Crystal record: Y5Nb2O12 (C2/m)

The starting structure is a calculated one from the Alexandria database (agm003368473).

r2SCAN: meta-GGA DFT (VASP), gave the structure
MACE-MPA-0: machine-learned potential, relaxed for itself

Computing times, on virtual CPUs of a shared AMD EPYC server
Method | k-points | One run
r2SCAN (VASP) | 7×7×5 | not given
r2SCAN-L (VASP) | 7×7×5 | not given
MACE-MPA-0 | n/a | under 1 s on 1 CPU
PBEsol+DMFT (w2dynamics) | 6×6×6 | 23 min on 8 CPUs
One run is the wall time to compute the 19-atom cell from scratch, at fixed geometry with those k-points, plus any analysis of its bands, orbitals and charges, which differs between methods. DMFT's k-points and times are for primitive cells, which can have fewer atoms, and one run covers its bands and all the iterations of its loop.

The density of states is a broadened average over interpolated bands, and can be 20% or more from the value at the Fermi level itself.

The crystal is monoclinic (C2/m). Its primitive cell in POSCAR format:
Y5Nb2O12
1.0
-2.9309 -6.1745 0.0022
2.9309 -6.1745 0.0022
0 2.2206 7.0371
O Y Nb
12 5 2
Direct
0.0005 0.0005 0.3062
0.9995 0.9995 0.6938
0.4992 0.4992 0.695
0.5008 0.5008 0.305
0.9038 0.4047 0.0742
0.0962 0.5953 0.9258
0.5953 0.0962 0.9258
0.4047 0.9038 0.0742
0.899 0.4309 0.5842
0.101 0.5691 0.4158
0.5691 0.101 0.4158
0.4309 0.899 0.5842
0 0 0
0.302 0.302 0.1367
0.698 0.698 0.8633
0.309 0.309 0.6751
0.691 0.691 0.3249
0.7587 0.2413 0.5
0.2413 0.7587 0.5

Property | Method and value
Formation energy (eV/atom) | r2SCAN gives −3.646, MACE-MPA-0 gives −3.416
Volume per atom (Å³) | r2SCAN gives 13.41, MACE-MPA-0 gives 13.73
Bulk modulus (GPa) | MACE-MPA-0 gives 149
Density of states within 0.4 eV of E_F (states/eV per atom) | r2SCAN gives 0.08

It has no band gap in r2SCAN, and the states at the Fermi level are mainly Nb d and O p. Dynamical mean-field theory (PBEsol+DMFT in w2dynamics; U = 3.1 eV and J = 0.48 eV on Nb d; a static U of 8 eV on O p) describes the paramagnet at 600 K. Such results depend on U and J, and some true Mott insulators stay metals. The paramagnet is a Fermi liquid. It has a mass enhancement of 1.2 and no large unscreened d moment.

At 0 K, MACE-MPA-0 finds no imaginary vibration in a supercell of 76 atoms.